Relaxed structures: Hg4ZnSe2Te3

Shear strain was applied to Hg4ZnSe2Te3 between [001] and [010]. The strain is the decrease of the right angle between them, in hundredths of a radian. Indices refer to the conventional cell of the ordered crystal (Imm2). Only the atoms relaxed in the strained cells.

Hg4ZnSe2Te3 (Imm2), relaxed in HSEsol (our DFT code):
{"group": "Imm2", "cell": {"a": 4.413, "b": 4.42, "c": 31.09}, "sites": [["Hg", "2b", 0, 0.5, 0.3903], ["Hg", "2b", 0, 0.5, 0.6076], ["Hg", "2b", 0, 0.5, 0.795], ["Hg", "2b", 0, 0.5, 0.9988], ["Se", "2a", 0, 0, 0.3425], ["Se", "2a", 0, 0, 0.7475], ["Te", "2a", 0, 0, 0.1621], ["Te", "2a", 0, 0, 0.5533], ["Te", "2a", 0, 0, 0.9445], ["Zn", "2b", 0, 0.5, 0.2083]]}

Hg4ZnSe2Te3 (Imm2), relaxed in rev-vdW-DF2 (CP2K):
{"group": "Imm2", "cell": {"a": 4.518, "b": 4.541, "c": 31.947}, "sites": [["Hg", "2b", 0, 0.5, 0.3891], ["Hg", "2b", 0, 0.5, 0.6084], ["Hg", "2b", 0, 0.5, 0.7944], ["Hg", "2b", 0, 0.5, 0.9985], ["Se", "2a", 0, 0, 0.3419], ["Se", "2a", 0, 0, 0.7471], ["Te", "2a", 0, 0, 0.1636], ["Te", "2a", 0, 0, 0.5537], ["Te", "2a", 0, 0, 0.9441], ["Zn", "2b", 0, 0.5, 0.2092]]}

Hg4ZnSe2Te3 (Imm2), +1.5% shear strain between [001] and [010], relaxed in r2SCAN (our DFT code):
{"group": "Cm", "cell": {"a": 31.814, "b": 4.459, "c": 4.482, "beta": 97.24}, "sites": [["Hg", "2a", 0.0012, 0, 0.999], ["Hg", "2a", 0.1102, 0.5, 0.6187], ["Hg", "2a", 0.2054, 0, 0.2106], ["Hg", "2a", 0.3919, 0, 0.3934], ["Se", "2a", 0.1578, 0.5, 0.1592], ["Se", "2a", 0.253, 0, 0.7529], ["Te", "2a", 0.0556, 0, 0.5496], ["Te", "2a", 0.337, 0.5, 0.333], ["Te", "2a", 0.4463, 0, 0.9428], ["Zn", "2a", 0.2916, 0.5, 0.7908]]}

Hg4ZnSe2Te3 (Imm2), +1.5% shear strain between [001] and [010], relaxed in PBEsol (our DFT code):
{"group": "Cm", "cell": {"a": 31.518, "b": 4.422, "c": 4.446, "beta": 97.25}, "sites": [["Hg", "2a", 0.0012, 0, 0.0013], ["Hg", "2a", 0.1101, 0.5, 0.6166], ["Hg", "2a", 0.2054, 0, 0.2099], ["Hg", "2a", 0.3921, 0, 0.3933], ["Se", "2a", 0.1576, 0.5, 0.158], ["Se", "2a", 0.2529, 0, 0.7524], ["Te", "2a", 0.0554, 0, 0.551], ["Te", "2a", 0.3373, 0.5, 0.3335], ["Te", "2a", 0.4464, 0, 0.9427], ["Zn", "2a", 0.2917, 0.5, 0.7913]]}

Hg4ZnSe2Te3 (Imm2), +1.5% shear strain between [001] and [010], relaxed in HSEsol (our DFT code):
{"group": "Cm", "cell": {"a": 31.336, "b": 4.413, "c": 4.42, "beta": 97.25}, "sites": [["Hg", "2a", 0.0012, 0, 0.0013], ["Hg", "2a", 0.1097, 0.5, 0.6159], ["Hg", "2a", 0.205, 0, 0.2092], ["Hg", "2a", 0.3924, 0, 0.3929], ["Se", "2a", 0.1575, 0.5, 0.1579], ["Se", "2a", 0.2525, 0, 0.752], ["Te", "2a", 0.0555, 0, 0.5514], ["Te", "2a", 0.3379, 0.5, 0.3347], ["Te", "2a", 0.4467, 0, 0.9429], ["Zn", "2a", 0.2917, 0.5, 0.7919]]}

Hg4ZnSe2Te3 (Imm2), +1.5% shear strain between [001] and [010], relaxed in rev-vdW-DF2 (CP2K):
{"group": "Cm", "cell": {"a": 32.196, "b": 4.519, "c": 4.541, "beta": 97.25}, "sites": [["Hg", "2a", 0.0015, 0, 0.9926], ["Hg", "2a", 0.1108, 0.5, 0.6239], ["Hg", "2a", 0.2056, 0, 0.2095], ["Hg", "2a", 0.3916, 0, 0.3946], ["Se", "2a", 0.1581, 0.5, 0.163], ["Se", "2a", 0.2529, 0, 0.7526], ["Te", "2a", 0.056, 0, 0.5451], ["Te", "2a", 0.3364, 0.5, 0.3334], ["Te", "2a", 0.4463, 0, 0.9437], ["Zn", "2a", 0.2908, 0.5, 0.7915]]}

Hg4ZnSe2Te3 (Imm2), +3% shear strain between [001] and [010], relaxed in r2SCAN (our DFT code):
{"group": "Cm", "cell": {"a": 31.75, "b": 4.459, "c": 4.482, "beta": 96.39}, "sites": [["Hg", "2a", 0.0013, 0, 0.997], ["Hg", "2a", 0.1101, 0.5, 0.6269], ["Hg", "2a", 0.2054, 0, 0.2158], ["Hg", "2a", 0.3919, 0, 0.3948], ["Se", "2a", 0.1578, 0.5, 0.1605], ["Se", "2a", 0.253, 0, 0.753], ["Te", "2a", 0.0557, 0, 0.5439], ["Te", "2a", 0.337, 0.5, 0.3289], ["Te", "2a", 0.4463, 0, 0.9392], ["Zn", "2a", 0.2915, 0.5, 0.79]]}

Hg4ZnSe2Te3 (Imm2), +3% shear strain between [001] and [010], relaxed in PBEsol (our DFT code):
{"group": "Cm", "cell": {"a": 31.454, "b": 4.422, "c": 4.446, "beta": 96.4}, "sites": [["Hg", "2a", 0.0012, 0, 0.0014], ["Hg", "2a", 0.11, 0.5, 0.6229], ["Hg", "2a", 0.2054, 0, 0.2144], ["Hg", "2a", 0.3921, 0, 0.3945], ["Se", "2a", 0.1576, 0.5, 0.1584], ["Se", "2a", 0.2529, 0, 0.7519], ["Te", "2a", 0.0555, 0, 0.5467], ["Te", "2a", 0.3373, 0.5, 0.3297], ["Te", "2a", 0.4464, 0, 0.939], ["Zn", "2a", 0.2917, 0.5, 0.7909]]}

Hg4ZnSe2Te3 (Imm2), +3% shear strain between [001] and [010], relaxed in HSEsol (our DFT code):
{"group": "Cm", "cell": {"a": 31.273, "b": 4.413, "c": 4.42, "beta": 96.4}, "sites": [["Hg", "2a", 0.0012, 0, 0.0007], ["Hg", "2a", 0.1097, 0.5, 0.6223], ["Hg", "2a", 0.2049, 0, 0.2137], ["Hg", "2a", 0.3924, 0, 0.3942], ["Se", "2a", 0.1575, 0.5, 0.1583], ["Se", "2a", 0.2525, 0, 0.7516], ["Te", "2a", 0.0556, 0, 0.5469], ["Te", "2a", 0.3379, 0.5, 0.3312], ["Te", "2a", 0.4468, 0, 0.9396], ["Zn", "2a", 0.2916, 0.5, 0.7917]]}

Hg4ZnSe2Te3 (Imm2), +3% shear strain between [001] and [010], relaxed in rev-vdW-DF2 (CP2K):
{"group": "Cm", "cell": {"a": 32.131, "b": 4.519, "c": 4.542, "beta": 96.4}, "sites": [["Hg", "2a", 0.0015, 0, 0.9912], ["Hg", "2a", 0.1107, 0.5, 0.6321], ["Hg", "2a", 0.2055, 0, 0.2146], ["Hg", "2a", 0.3916, 0, 0.3974], ["Se", "2a", 0.158, 0.5, 0.1649], ["Se", "2a", 0.2528, 0, 0.7526], ["Te", "2a", 0.0561, 0, 0.54], ["Te", "2a", 0.3365, 0.5, 0.3276], ["Te", "2a", 0.4463, 0, 0.9413], ["Zn", "2a", 0.2909, 0.5, 0.7883]]}

Hg4ZnSe2Te3 (Imm2), +4.5% shear strain between [001] and [010], relaxed in r2SCAN (our DFT code):
{"group": "Cm", "cell": {"a": 31.687, "b": 4.459, "c": 4.483, "beta": 95.55}, "sites": [["Hg", "2a", 0.0013, 0, 0.9922], ["Hg", "2a", 0.11, 0.5, 0.6367], ["Hg", "2a", 0.2054, 0, 0.2204], ["Hg", "2a", 0.3919, 0, 0.3979], ["Se", "2a", 0.1578, 0.5, 0.1628], ["Se", "2a", 0.2529, 0, 0.7529], ["Te", "2a", 0.0559, 0, 0.5366], ["Te", "2a", 0.337, 0.5, 0.3249], ["Te", "2a", 0.4463, 0, 0.9368], ["Zn", "2a", 0.2915, 0.5, 0.789]]}

Hg4ZnSe2Te3 (Imm2), +4.5% shear strain between [001] and [010], relaxed in PBEsol (our DFT code):
{"group": "Cm", "cell": {"a": 31.393, "b": 4.422, "c": 4.447, "beta": 95.56}, "sites": [["Hg", "2a", 0.0013, 0, 0.9987], ["Hg", "2a", 0.11, 0.5, 0.6313], ["Hg", "2a", 0.2053, 0, 0.2185], ["Hg", "2a", 0.3921, 0, 0.3965], ["Se", "2a", 0.1575, 0.5, 0.1602], ["Se", "2a", 0.2529, 0, 0.7514], ["Te", "2a", 0.0556, 0, 0.5406], ["Te", "2a", 0.3373, 0.5, 0.3261], ["Te", "2a", 0.4464, 0, 0.9361], ["Zn", "2a", 0.2916, 0.5, 0.7905]]}

Hg4ZnSe2Te3 (Imm2), +4.5% shear strain between [001] and [010], relaxed in HSEsol (our DFT code):
{"group": "Cm", "cell": {"a": 31.212, "b": 4.413, "c": 4.421, "beta": 95.56}, "sites": [["Hg", "2a", 0.0012, 0, 0.0005], ["Hg", "2a", 0.1096, 0.5, 0.6285], ["Hg", "2a", 0.2049, 0, 0.2179], ["Hg", "2a", 0.3924, 0, 0.3957], ["Se", "2a", 0.1574, 0.5, 0.1585], ["Se", "2a", 0.2525, 0, 0.7509], ["Te", "2a", 0.0557, 0, 0.5426], ["Te", "2a", 0.3379, 0.5, 0.3276], ["Te", "2a", 0.4468, 0, 0.9363], ["Zn", "2a", 0.2916, 0.5, 0.7914]]}

Hg4ZnSe2Te3 (Imm2), +4.5% shear strain between [001] and [010], relaxed in rev-vdW-DF2 (CP2K):
{"group": "Cm", "cell": {"a": 32.067, "b": 4.519, "c": 4.542, "beta": 95.56}, "sites": [["Hg", "2a", 0.0016, 0, 0.9866], ["Hg", "2a", 0.1106, 0.5, 0.6435], ["Hg", "2a", 0.2055, 0, 0.2184], ["Hg", "2a", 0.3916, 0, 0.4009], ["Se", "2a", 0.158, 0.5, 0.169], ["Se", "2a", 0.2528, 0, 0.7519], ["Te", "2a", 0.0564, 0, 0.5328], ["Te", "2a", 0.3365, 0.5, 0.3221], ["Te", "2a", 0.4464, 0, 0.9394], ["Zn", "2a", 0.2907, 0.5, 0.7853]]}
